Cubic Cs2SBrF6 from first principles

Cs2SBrF6 was modelled from Cs2SeBrF6 (Fm-3m; itself made from Cs2SeClF6 by substitution) by replacing Se by S.

Structure relaxed by r2SCAN in the program VASP. Relaxed separately: the machine-learned potential PET-MAD-S 1.6.

Computing times, on virtual CPUs of a shared AMD EPYC server
Method | k-points | One run
r2SCAN (VASP) | 6×6×6 | not given
r2SCAN (GPAW) | 6×6×6 | 3.5 min on 4 CPUs
PET-MAD-S 1.6 | n/a | under 1 s on 1 CPU
One run is the wall time to compute the 10-atom cell from scratch, at fixed geometry with those k-points, plus any analysis of its bands, orbitals and charges, which differs between methods.

A machine-learned potential finds that this structure, once disturbed, distorts and gains at least 50 meV per atom. The formation energy's elemental references include the Br2 molecule and the S8 molecule. The density of states is a broadened average over interpolated bands, and can be 20% or more from the value at the Fermi level itself.

The crystal is cubic (Fm-3m). Its primitive cell in POSCAR format:
Cs2SBrF6
1.0
0 4.7523 4.7523
4.7523 0 4.7523
4.7523 4.7523 0
F S Br Cs
6 1 1 2
Direct
0.186 0.814 0.814
0.186 0.814 0.186
0.814 0.186 0.814
0.814 0.814 0.186
0.186 0.186 0.814
0.814 0.186 0.186
0 0 0
0.5 0.5 0.5
0.25 0.25 0.25
0.75 0.75 0.75

Property | Method and value
Formation energy (eV/atom) | r2SCAN gives −1.976, PET-MAD-S 1.6 gives −2.009
Volume per atom (Å³) | r2SCAN gives 21.47, PET-MAD-S 1.6 gives 21.85
Bulk modulus (GPa) | PET-MAD-S 1.6 gives 17
Density of states at E_F (states/eV per atom) | r2SCAN gives 0.41

It has no band gap in r2SCAN, and the states at the Fermi level are mainly F p, Br p and S s.

At 0 K, PET-MAD-S 1.6 finds a vibration that is very soft or unstable.